Relaxed structures: AuMg3Zn2

In AuMg3Zn2, a fraction x of the Au atoms was replaced by Cu. Every composition used one cell of 12 atoms with 2 of these sites, and the atoms and the lattice relaxed.

AuMg3Zn2 (Amm2), relaxed in SOGGA (VASP):
{"group": "Amm2", "cell": {"a": 4.638, "b": 8.617, "c": 5.085}, "sites": [["Au", "2a", 0, 0, 0.0004], ["Mg", "2b", 0.5, 0, 0.6976], ["Mg", "4d", 0, 0.1742, 0.481], ["Zn", "4e", 0.5, 0.1587, 0.17]]}

AuMg3Zn2 (Amm2), relaxed in HSEsol (our DFT code):
{"group": "Amm2", "cell": {"a": 4.645, "b": 8.661, "c": 5.108}, "sites": [["Au", "2a", 0, 0, 0.0007], ["Mg", "2b", 0.5, 0, 0.6989], ["Mg", "4d", 0, 0.1743, 0.4809], ["Zn", "4e", 0.5, 0.1581, 0.1693]]}

CuAuMg6Zn4 (Imm2), relaxed in PBEsol (our DFT code):
{"group": "Imm2", "cell": {"a": 8.567, "b": 9.094, "c": 5.2}, "sites": [["Au", "2b", 0, 0.5, 0.9913], ["Cu", "2a", 0, 0, 0.9755], ["Mg", "4c", 0.1772, 0, 0.5272], ["Mg", "4c", 0.1798, 0.5, 0.5264], ["Mg", "4d", 0, 0.2463, 0.2952], ["Zn", "8e", 0.1554, 0.2455, 0.8339]]}

CuAuMg6Zn4 (Imm2), relaxed in SOGGA (VASP):
{"group": "Imm2", "cell": {"a": 8.551, "b": 9.097, "c": 5.165}, "sites": [["Au", "2b", 0, 0.5, 0.9922], ["Cu", "2a", 0, 0, 0.9782], ["Mg", "4c", 0.1764, 0, 0.525], ["Mg", "4c", 0.1789, 0.5, 0.5243], ["Mg", "4d", 0, 0.2467, 0.2974], ["Zn", "8e", 0.1554, 0.2459, 0.834]]}

CuAuMg6Zn4 (Imm2), relaxed in HSEsol (our DFT code):
{"group": "Imm2", "cell": {"a": 8.606, "b": 9.122, "c": 5.199}, "sites": [["Au", "2b", 0, 0.5, 0.9894], ["Cu", "2a", 0, 0, 0.9768], ["Mg", "4c", 0.1771, 0, 0.5266], ["Mg", "4c", 0.1791, 0.5, 0.5249], ["Mg", "4d", 0, 0.247, 0.2962], ["Zn", "8e", 0.1553, 0.2467, 0.8346]]}

CuAuMg6Zn4 (Imm2), relaxed in HSE06 (our DFT code):
{"group": "Imm2", "cell": {"a": 8.698, "b": 9.225, "c": 5.242}, "sites": [["Au", "2b", 0, 0.5, 0.9922], ["Cu", "2a", 0, 0, 0.9796], ["Mg", "4c", 0.1766, 0, 0.5255], ["Mg", "4c", 0.1782, 0.5, 0.5242], ["Mg", "4d", 0, 0.2471, 0.2967], ["Zn", "8e", 0.1563, 0.2467, 0.8338]]}

CuAuMg6Zn4 (Imm2), relaxed in LDA (SIESTA):
{"group": "Imm2", "cell": {"a": 8.409, "b": 9.045, "c": 5.026}, "sites": [["Au", "2b", 0, 0.5, 0.9977], ["Cu", "2a", 0, 0, 0.9856], ["Mg", "4c", 0.1748, 0, 0.5232], ["Mg", "4c", 0.1785, 0.5, 0.5224], ["Mg", "4d", 0, 0.2464, 0.3], ["Zn", "8e", 0.158, 0.246, 0.8314]]}

CuMg3Zn2 (Amm2), relaxed in r2SCAN (our DFT code):
{"group": "Amm2", "cell": {"a": 4.321, "b": 8.356, "c": 5.843}, "sites": [["Cu", "2a", 0, 0, 0.0782], ["Mg", "2b", 0.5, 0, 0.7329], ["Mg", "4d", 0, 0.1972, 0.4402], ["Zn", "4e", 0.5, 0.1536, 0.1543]]}

CuMg3Zn2 (Amm2), relaxed in PBEsol (our DFT code):
{"group": "Amm2", "cell": {"a": 4.299, "b": 8.278, "c": 5.907}, "sites": [["Cu", "2a", 0, 0, 0.0805], ["Mg", "2b", 0.5, 0, 0.7361], ["Mg", "4d", 0, 0.1968, 0.4384], ["Zn", "4e", 0.5, 0.1548, 0.1533]]}

CuMg3Zn2 (Amm2), relaxed in SOGGA (VASP):
{"group": "Amm2", "cell": {"a": 4.318, "b": 8.351, "c": 5.721}, "sites": [["Cu", "2a", 0, 0, 0.0692], ["Mg", "2b", 0.5, 0, 0.7275], ["Mg", "4d", 0, 0.193, 0.4458], ["Zn", "4e", 0.5, 0.1532, 0.1558]]}

CuMg3Zn2 (Amm2), relaxed in HSE06 (our DFT code):
{"group": "Amm2", "cell": {"a": 4.403, "b": 8.474, "c": 5.817}, "sites": [["Cu", "2a", 0, 0, 0.0735], ["Mg", "2b", 0.5, 0, 0.7266], ["Mg", "4d", 0, 0.1943, 0.4448], ["Zn", "4e", 0.5, 0.1545, 0.1551]]}
